Relaxed structures: ScTaO4

In ScTaO4, a fraction x of the Ta atoms was replaced by Nb. Every composition used one cell of 12 atoms with 2 of these sites, and the atoms and the lattice relaxed.

ScTaO4 (Cmmm), relaxed in LDA (SIESTA):
{"group": "Cmmm", "cell": {"a": 6.594, "b": 6.761, "c": 3.09}, "sites": [["O", "4g", 0.2054, 0.5, 0], ["O", "4j", 0, 0.1875, 0.5], ["Sc", "2c", 0, 0.5, 0.5], ["Ta", "2a", 0, 0, 0]]}

Sc2TaNbO8 (Immm), relaxed in LDA (SIESTA):
{"group": "Immm", "cell": {"a": 6.188, "b": 6.596, "c": 6.76}, "sites": [["Nb", "2a", 0, 0, 0], ["O", "4g", 0, 0.2944, 0], ["O", "4h", 0, 0.2051, 0.5], ["O", "8m", 0.2485, 0.5, 0.3121], ["Sc", "4f", 0.2495, 0, 0.5], ["Ta", "2b", 0, 0.5, 0.5]]}

ScNbO4 (Cmmm), relaxed in LDA (SIESTA):
{"group": "Cmmm", "cell": {"a": 6.598, "b": 6.76, "c": 3.098}, "sites": [["Nb", "2a", 0, 0, 0], ["O", "4g", 0.2052, 0.5, 0], ["O", "4j", 0, 0.1882, 0.5], ["Sc", "2c", 0, 0.5, 0.5]]}
